Relaxed structures from a DFT study of Zr on Al's site in AlAs (F-43m)

They can include metastable forms and reference structures, such as a clean host or a free molecule. Learned potentials proposed many of the starting structures, and made any amorphous part.

A periodic cell (Al26As27Zr, net moment 1 μB), relaxed in DD-RSH-CAM:
54
Lattice="-8.5181 0 8.5181 0 8.5181 8.5181 -8.5181 8.5181 0" pbc="T T T"
Al -2.851 2.856 0.007
Al -2.859 0.012 2.853
Al -0.009 2.858 2.85
As -7.104 7.113 4.242
As -4.263 4.269 4.256
As -9.939 9.945 4.255
Al -5.664 0.011 5.661
Al -2.837 2.847 5.674
Al -8.52 2.855 5.666
Al -11.354 5.685 5.672
Al -5.689 5.688 5.669
Al -0.002 5.668 5.667
Al -8.52 8.522 5.673
As -7.105 4.274 7.092
As -9.941 7.109 7.093
As -4.269 7.108 7.089
As -12.774 9.95 7.091
As -7.101 9.945 7.095
As -9.938 12.787 7.099
Al -5.671 2.859 8.505
Al -14.156 5.644 8.521
Al -2.882 5.649 8.508
Al -8.521 5.689 8.516
Al -11.36 8.524 8.514
Al -5.681 8.524 8.517
Al -8.52 11.36 8.516
Zr -8.509 17.003 8.514
As -9.939 4.274 9.937
As -12.774 7.107 9.94
As -7.1 7.108 9.937
As -9.94 9.945 9.935
As -4.269 9.95 9.94
As -12.798 12.774 9.934
As -7.104 12.789 9.933
As -15.55 10.024 10.001
As -10.048 15.546 9.99
Al -11.36 11.364 11.349
Al -11.353 5.688 11.362
Al -5.685 5.686 11.358
Al -14.178 8.535 11.369
Al -8.521 8.522 11.358
Al -5.688 11.363 11.358
Al -8.526 14.191 11.36
As -9.939 7.113 12.788
As -7.105 9.945 12.777
As -12.778 9.955 12.774
As -15.621 12.78 12.775
As -9.936 12.78 12.772
As -12.78 15.633 12.775
Al -11.38 8.535 14.183
Al -14.197 11.363 14.199
As -15.511 15.532 15.55
As -10.009 10.017 15.556
As -12.758 12.773 15.612

A periodic cell (Al26As27Zr, charge -1, net moment 2 μB), relaxed in DD-RSH-CAM:
54
Lattice="-8.5181 0 8.5181 0 8.5181 8.5181 -8.5181 8.5181 0" pbc="T T T"
As -7.102 7.097 4.247
As -9.941 9.935 4.247
As -4.258 4.259 4.261
Al -5.676 5.688 5.679
Al -8.519 8.515 5.668
Al -11.36 11.339 5.677
Al -8.502 14.168 5.683
As -7.093 4.269 7.095
As -9.938 7.104 7.099
As -4.244 7.097 7.103
As -12.789 9.935 7.096
As -7.095 9.931 7.097
As -9.94 12.762 7.097
Zr -8.523 0.057 8.503
Al -8.517 5.677 8.52
Al -11.369 8.515 8.518
Al -5.664 8.515 8.522
Al -8.517 11.348 8.52
Al -14.176 11.375 8.526
Al -11.352 14.171 8.534
Al -5.677 14.168 8.507
As -9.941 4.268 9.944
As -12.79 7.097 9.936
As -7.097 7.105 9.94
As -9.939 9.931 9.942
As -4.244 9.935 9.944
As -12.777 12.785 9.938
As -7.094 12.762 9.943
As -15.525 10.055 10.031
As -9.978 15.536 9.983
Al -11.357 5.688 11.361
Al -14.187 8.533 11.369
Al -8.515 8.515 11.373
Al -5.674 11.338 11.363
Al -17.028 11.375 11.38
Al -11.358 11.36 11.358
Al -14.191 14.2 11.362
Al -8.532 14.17 11.358
Al -11.345 17 11.35
As -9.933 7.097 12.794
As -12.78 9.945 12.774
As -7.093 9.935 12.793
As -15.614 12.784 12.776
As -9.941 12.785 12.777
As -12.775 15.634 12.776
Al -11.373 8.533 14.182
Al -14.196 11.36 14.197
Al -8.523 11.382 14.174
Al -11.361 14.2 14.193
Al -14.201 17 14.207
As -10.046 10.07 15.507
As -12.776 12.784 15.615
As -15.565 15.53 15.57
Al -11.379 11.38 17.033

A periodic cell (Al26As27Zr, net moment 1 μB), relaxed in DD-RSH-CAM:
54
Lattice="-8.5181 0 8.5181 0 8.5181 8.5181 -8.5181 8.5181 0" pbc="T T T"
Al -5.678 2.846 2.841
Al -2.862 0.013 2.864
As -7.104 7.112 4.247
As -4.258 4.272 4.257
As -9.938 9.946 4.257
Al -5.653 0.012 5.654
Al -2.838 2.847 5.675
Al -8.511 2.855 5.669
Al -11.35 5.677 5.681
Al -5.68 5.695 5.67
Al -8.521 8.523 5.676
Al -5.677 11.351 5.682
As -7.095 4.279 7.088
As -9.936 7.105 7.097
As -4.259 7.108 7.096
As -12.776 9.948 7.093
As -7.1 9.94 7.1
As -9.938 12.785 7.097
Al -11.36 2.855 8.529
Al -5.67 2.86 8.507
Al -14.146 5.637 8.519
Al -2.883 5.644 8.517
Al -8.517 5.684 8.517
Al -11.358 8.523 8.512
Al -5.676 8.523 8.521
Al -8.518 11.361 8.516
Zr -8.508 16.947 8.52
As -9.939 4.279 9.945
As -12.776 7.109 9.937
As -7.098 7.106 9.937
As -9.934 9.94 9.933
As -4.26 9.947 9.941
As -12.792 12.764 9.941
As -7.098 12.784 9.937
As -15.57 10.028 9.982
As -10.053 15.517 10.03
Al -8.524 2.859 11.369
Al -11.355 5.695 11.363
Al -5.683 5.679 11.354
Al -14.188 8.533 11.362
Al -8.514 8.523 11.358
Al -11.355 11.352 11.352
Al -8.522 14.17 11.386
As -9.93 7.111 12.785
As -12.774 9.944 12.776
As -7.097 9.945 12.778
As -15.61 12.768 12.771
As -9.94 12.764 12.783
As -12.775 15.614 12.777
Al -11.362 8.531 14.192
Al -17.031 14.171 14.169
As -15.494 15.51 15.524
As -9.981 10.02 15.575
As -12.755 12.758 15.611

A periodic cell (Al26As27Zr, charge -3, net moment 2 μB), relaxed in DD-RSH-CAM:
54
Lattice="-8.5181 0 8.5181 0 8.5181 8.5181 -8.5181 8.5181 0" pbc="T T T"
Al -2.734 2.673 0.217
As -7.109 7.114 4.21
As -4.263 4.279 4.255
As -9.939 9.941 4.254
Al -5.69 5.71 5.672
Al -2.783 8.383 5.732
Al -8.512 8.509 5.671
Al -11.352 11.361 5.684
Al -8.302 2.692 5.762
As -7.03 4.286 7.125
As -9.923 7.08 7.113
As -4.266 7.052 7.144
As -12.781 9.939 7.098
As -7.084 9.923 7.116
As -9.931 12.793 7.105
Al -8.498 5.657 8.538
Al -11.362 8.508 8.525
Al -8.508 11.362 8.529
Al -5.674 8.49 8.552
Al -14.201 11.331 8.583
Al -11.309 14.211 8.598
As -15.728 9.919 9.826
As -9.87 15.725 9.842
As -12.825 7.113 9.927
As -7.105 12.817 9.933
As -9.911 4.289 10.005
As -7.062 7.048 9.974
As -9.919 9.923 9.955
As -4.299 9.88 10.039
As -12.722 12.733 9.991
Al -11.364 5.71 11.345
Al -14.279 8.599 11.275
Al -5.692 11.364 11.347
Al -8.589 14.244 11.296
Al -8.485 8.488 11.365
Al -16.973 11.332 11.351
Al -14.141 14.146 11.416
Al -11.317 16.949 11.357
Al -11.306 11.323 11.464
As -6.997 9.877 12.74
As -9.892 7.049 12.771
As -12.785 9.832 12.772
As -15.565 12.734 12.832
As -9.78 12.736 12.815
As -12.704 15.544 12.851
Al -14.092 11.325 14.25
Al -16.954 14.212 14.248
Al -14.197 16.946 14.241
Al -11.3 14.05 14.257
As -10.51 10.528 15.027
As -15.713 15.725 15.692
As -12.731 12.725 15.781
Zr -9.066 9.058 16.492
Al -14.255 14.237 16.965

A periodic cell (Al26As27Zr, charge -2, net moment 3 μB), relaxed in DD-RSH-CAM:
54
Lattice="-8.5181 0 8.5181 0 8.5181 8.5181 -8.5181 8.5181 0" pbc="T T T"
Al -2.863 2.868 0.006
Al -11.334 8.485 2.848
As -4.25 4.268 4.265
As -7.093 7.1 4.257
As -9.929 9.936 4.266
Al -8.505 2.865 5.656
Al -5.685 5.684 5.698
Al -8.504 8.514 5.686
Al -2.843 8.485 5.669
Al -11.344 11.347 5.693
As -7.082 4.25 7.11
As -9.931 7.096 7.107
As -4.249 7.088 7.115
As -12.775 9.935 7.106
As -7.082 9.949 7.098
As -9.927 12.782 7.105
Al -8.507 5.665 8.529
Al -11.352 8.515 8.531
Al -5.669 8.516 8.522
Al -8.506 11.36 8.527
Al -11.325 14.197 8.545
Al -14.197 11.335 8.557
As -12.785 7.101 9.937
As -7.083 7.097 9.946
As -12.776 12.778 9.924
As -7.09 12.787 9.947
As -9.929 4.249 9.952
As -9.935 9.949 9.952
As -4.242 9.932 9.951
As -15.585 9.963 9.973
As -9.965 15.558 9.996
Al -11.342 5.687 11.347
Al -14.219 8.526 11.339
Al -8.51 8.515 11.361
Al -17 11.334 11.358
Al -5.675 11.345 11.361
Al -11.369 11.36 11.375
Al -14.184 14.177 11.366
Al -8.523 14.199 11.358
As -9.921 7.09 12.779
As -12.786 9.911 12.766
As -7.084 9.931 12.79
As -15.627 12.777 12.769
As -9.927 12.788 12.774
As -12.773 15.632 12.784
Al -14.182 11.361 14.179
Al -17.01 14.196 14.216
Al -11.354 14.181 14.202
Al -14.197 17.001 14.221
As -10.124 10.126 15.426
As -12.789 12.792 15.629
As -15.583 15.566 15.586
Zr -8.65 8.601 16.921
Al -14.213 14.207 17.024
